Relaxed structures: SrScAs

In SrScAs, one Sr atom in 10 was replaced by Na or Ba. All runs used one cell of 30 atoms, in which the atoms and the lattice relaxed.

SrScAs (I4/mmm), relaxed in PBEsol (our DFT code):
{"group": "I4/mmm", "cell": {"a": 4.368, "c": 15.924}, "sites": [["As", "4e", 0, 0, 0.3826], ["Sc", "4c", 0, 0.5, 0], ["Sr", "4e", 0, 0, 0.1747]]}

SrScAs (I4/mmm), relaxed in vdW-DF3-opt2 (Quantum ESPRESSO):
{"group": "I4/mmm", "cell": {"a": 4.375, "c": 15.935}, "sites": [["As", "4e", 0, 0, 0.3816], ["Sc", "4c", 0, 0.5, 0], ["Sr", "4e", 0, 0, 0.1749]]}

SrScAs (I4/mmm), relaxed in HSE06 (our DFT code):
{"group": "I4/mmm", "cell": {"a": 4.429, "c": 16.05}, "sites": [["As", "4e", 0, 0, 0.3826], ["Sc", "4c", 0, 0.5, 0], ["Sr", "4e", 0, 0, 0.1742]]}

Na substituting for Sr in SrScAs (I4/mmm), 1 in 10, relaxed in r2SCAN (our DFT code):
{"group": "I4", "cell": {"a": 9.87, "c": 16.002}, "sites": [["As", "2a", 0, 0, 0.581], ["As", "2a", 0, 0, 0.8163], ["As", "8c", 0.1001, 0.6996, 0.319], ["As", "8c", 0.1013, 0.6971, 0.0821], ["Na", "2a", 0, 0, 0.0312], ["Sc", "4b", 0, 0.5, 0.2], ["Sc", "8c", 0.098, 0.1984, 0.1978], ["Sc", "8c", 0.1011, 0.2006, 0.6992], ["Sr", "2a", 0, 0, 0.3737], ["Sr", "8c", 0.0991, 0.7043, 0.8756], ["Sr", "8c", 0.0997, 0.6994, 0.5258]]}

Na substituting for Sr in SrScAs (I4/mmm), 1 in 10, relaxed in PBEsol (our DFT code):
{"group": "I4", "cell": {"a": 9.749, "c": 15.876}, "sites": [["As", "2a", 0, 0, 0.5821], ["As", "2a", 0, 0, 0.8158], ["As", "8c", 0.1, 0.6996, 0.3181], ["As", "8c", 0.1015, 0.6966, 0.0827], ["Na", "2a", 0, 0, 0.0301], ["Sc", "4b", 0, 0.5, 0.2], ["Sc", "8c", 0.098, 0.1985, 0.1978], ["Sc", "8c", 0.1012, 0.2005, 0.6996], ["Sr", "2a", 0, 0, 0.3745], ["Sr", "8c", 0.0991, 0.7039, 0.8761], ["Sr", "8c", 0.0995, 0.6998, 0.5251]]}

Na substituting for Sr in SrScAs (I4/mmm), 1 in 10, relaxed in vdW-DF3-opt2 (Quantum ESPRESSO):
{"group": "I4", "cell": {"a": 9.764, "c": 15.883}, "sites": [["As", "2a", 0, 0, 0.5812], ["As", "2a", 0, 0, 0.8171], ["As", "8c", 0.0999, 0.6995, 0.3191], ["As", "8c", 0.1014, 0.6969, 0.0817], ["Na", "2a", 0, 0, 0.0294], ["Sc", "4b", 0, 0.5, 0.2], ["Sc", "8c", 0.098, 0.1984, 0.1977], ["Sc", "8c", 0.1012, 0.2006, 0.6996], ["Sr", "2a", 0, 0, 0.3745], ["Sr", "8c", 0.0992, 0.7039, 0.8762], ["Sr", "8c", 0.0995, 0.6998, 0.5251]]}

Na substituting for Sr in SrScAs (I4/mmm), 1 in 10, relaxed in HSE06 (our DFT code):
{"group": "I4", "cell": {"a": 9.879, "c": 16.001}, "sites": [["As", "2a", 0, 0, 0.582], ["As", "2a", 0, 0, 0.815], ["As", "8c", 0.1003, 0.6996, 0.3181], ["As", "8c", 0.1016, 0.6967, 0.0831], ["Na", "2a", 0, 0, 0.031], ["Sc", "4b", 0, 0.5, 0.1999], ["Sc", "8c", 0.0976, 0.1985, 0.1979], ["Sc", "8c", 0.1012, 0.2005, 0.699], ["Sr", "2a", 0, 0, 0.374], ["Sr", "8c", 0.0991, 0.7041, 0.8756], ["Sr", "8c", 0.0994, 0.6991, 0.5258]]}

Ba substituting for Sr in SrScAs (I4/mmm), 1 in 10, relaxed in r2SCAN (our DFT code):
{"group": "I4", "cell": {"a": 9.913, "c": 16.155}, "sites": [["As", "2a", 0, 0, 0.5796], ["As", "2a", 0, 0, 0.8124], ["As", "8c", 0.1, 0.6998, 0.3185], ["As", "8c", 0.1007, 0.6963, 0.0838], ["Ba", "2a", 0, 0, 0.0209], ["Sc", "4b", 0, 0.5, 0.2016], ["Sc", "8c", 0.0987, 0.1997, 0.6996], ["Sc", "8c", 0.1016, 0.2006, 0.2005], ["Sr", "2a", 0, 0, 0.3728], ["Sr", "8c", 0.1, 0.7006, 0.8739], ["Sr", "8c", 0.1009, 0.6999, 0.5265]]}

Ba substituting for Sr in SrScAs (I4/mmm), 1 in 10, relaxed in PBEsol (our DFT code):
{"group": "I4", "cell": {"a": 9.778, "c": 16.034}, "sites": [["As", "2a", 0, 0, 0.5807], ["As", "2a", 0, 0, 0.812], ["As", "8c", 0.0999, 0.7001, 0.3175], ["As", "8c", 0.1005, 0.6968, 0.0847], ["Ba", "2a", 0, 0, 0.0201], ["Sc", "4b", 0, 0.5, 0.2017], ["Sc", "8c", 0.099, 0.2, 0.6995], ["Sc", "8c", 0.1014, 0.2005, 0.2004], ["Sr", "2a", 0, 0, 0.3738], ["Sr", "8c", 0.0999, 0.7008, 0.8745], ["Sr", "8c", 0.1009, 0.6996, 0.5259]]}

Ba substituting for Sr in SrScAs (I4/mmm), 1 in 10, relaxed in vdW-DF3-opt2 (Quantum ESPRESSO):
{"group": "I4", "cell": {"a": 9.796, "c": 16.041}, "sites": [["As", "2a", 0, 0, 0.5795], ["As", "2a", 0, 0, 0.8123], ["As", "8c", 0.0999, 0.7, 0.3186], ["As", "8c", 0.1006, 0.6963, 0.0838], ["Ba", "2a", 0, 0, 0.0197], ["Sc", "4b", 0, 0.5, 0.2018], ["Sc", "8c", 0.099, 0.1999, 0.6994], ["Sc", "8c", 0.1016, 0.2004, 0.2005], ["Sr", "2a", 0, 0, 0.3738], ["Sr", "8c", 0.0999, 0.7009, 0.8747], ["Sr", "8c", 0.1011, 0.6996, 0.5258]]}

Ba substituting for Sr in SrScAs (I4/mmm), 1 in 10, relaxed in HSE06 (our DFT code):
{"group": "I4", "cell": {"a": 9.921, "c": 16.14}, "sites": [["As", "2a", 0, 0, 0.1808], ["As", "2a", 0, 0, 0.4122], ["As", "8c", 0.0998, 0.6996, 0.9174], ["As", "8c", 0.1006, 0.6963, 0.6846], ["Ba", "2a", 0, 0, 0.6219], ["Sc", "4b", 0, 0.5, 0.3014], ["Sc", "8c", 0.0987, 0.1995, 0.2997], ["Sc", "8c", 0.1019, 0.2007, 0.8003], ["Sr", "2a", 0, 0, 0.9723], ["Sr", "8c", 0.1001, 0.7008, 0.4742], ["Sr", "8c", 0.1009, 0.7001, 0.1262]]}
